Computed properties of Mg6PtGa2 (P-62m)

The starting structure is a calculated one from the Alexandria database (agm005813952).

Structure relaxed by r2SCAN in our DFT code. Relaxed separately: PBEsol (our DFT code), the machine-learned potential PET-OMat-S and MS-B86bl (VASP).

Computing times, on virtual CPUs of a shared AMD EPYC server
Method | k-points | One run
r2SCAN (our DFT code) | 5×5×9 | 51 s on 1 CPU
r2SCAN (VASP) | 5×5×9 | not given
PBEsol (our DFT code) | 5×5×9 | 31 s on 1 CPU
TPSS (VASP) | 5×5×9 | not given
MS-B86bl (VASP) | 5×5×9 | not given
HSE06 (our DFT code) | 5×5×9 | 2.8 min on 6 CPUs
PET-OMat-S | n/a | under 1 s on 1 CPU
One run is the wall time to compute the 9-atom cell from scratch, at fixed geometry with those k-points, plus any analysis of its bands, orbitals and charges, which differs between methods.

MS-B86bl is a meta-GGA “made simple”, meant for molecules on metals. The density of states is a broadened average over interpolated bands, and can be 20% or more from the value at the Fermi level itself.

Property | Method and value
Formation energy (eV/atom) | r2SCAN gives −0.361, PBEsol gives −0.335, PET-OMat-S gives −0.341, MS-B86bl gives −0.344
Volume per atom (Å³) | r2SCAN gives 19.05, PBEsol gives 18.94, PET-OMat-S gives 19.53, MS-B86bl gives 19.63
Bulk modulus (GPa) | PBEsol gives 53, PET-OMat-S gives 54
Density of states at E_F (states/eV per atom) | r2SCAN gives 0.32, PBEsol gives 0.33, MS-B86bl gives 0.33
Highest phonon at Γ (cm⁻¹) | PBEsol gives 282, PET-OMat-S gives 282

It has no band gap in r2SCAN. It has none in HSE06 either.

At 0 K, PBEsol finds an imaginary vibration in a supercell of 144 atoms, which may only come from too few k-points.

The crystal is hexagonal (P-62m). Its primitive cell in fractional coordinates:
a, b, c = 7.778, 7.778, 3.273 Å; α, β, γ = 90°, 90°, 120°
Mg 0.3746 0 0
Mg 0.6254 0.6254 0
Mg 0 0.3746 0
Mg 0.7312 0 0.5
Mg 0.2688 0.2688 0.5
Mg 0 0.7312 0.5
Ga 0.3333 0.6667 0.5
Ga 0.6667 0.3333 0.5
Pt 0 0 0